Computed properties of ZrTiPb2 (Pmma)

The starting structure is that of TiSi (Pnma), with Si replaced by Pb and half of the Ti replaced by Zr in one ordered arrangement.

How was it computed?
The geometry is from LDA (VASP, 450 eV cutoff) under symmetry constraints.

Computing times, on virtual CPUs of a shared server
Method | k-points | One run
LDA (VASP) | 9×8×5 | 2.6 min on 2 CPUs
TPSS (VASP) | 9×8×5 | 3.7 min on 4 CPUs
One run is the wall time to compute the 8-atom cell from scratch, at fixed geometry with those k-points, plus any analysis of its bands, orbitals and charges, which differs between methods.

The density of states is a broadened average over interpolated bands, and can be 20% or more from the value at the Fermi level itself. The k-mesh alone can make changes of about 3% in the density of states, so its trend here is hardly resolved.

Where are the atoms?
The crystal is orthorhombic (Pmma). Its primitive cell in POSCAR format:
ZrTiPb2
1.0
4.1157 0 0
0 5.0384 0
0 0 8.2807
Ti Zr Pb
2 2 4
Direct
0.5 0.4862 0.25
0.5 0.5138 0.75
0 0.0154 0.75
0 0.9846 0.25
0 0.5 0.5
0.5 0 0.5
0.5 0 0
0 0.5 0

What is known of its stability?
TPSS in the program VASP and the machine-learned potential PET-MAD-S 1.6 relax the crystal into a higher symmetry, or very nearly so.

What does the calculation predict?
Method | Formation energy (eV/atom) | Density of states within 0.4 eV of E_F (states/eV per atom)
LDA | −0.109 | 0.68

The force field EAM has no result, as it relaxes the crystal to another structure.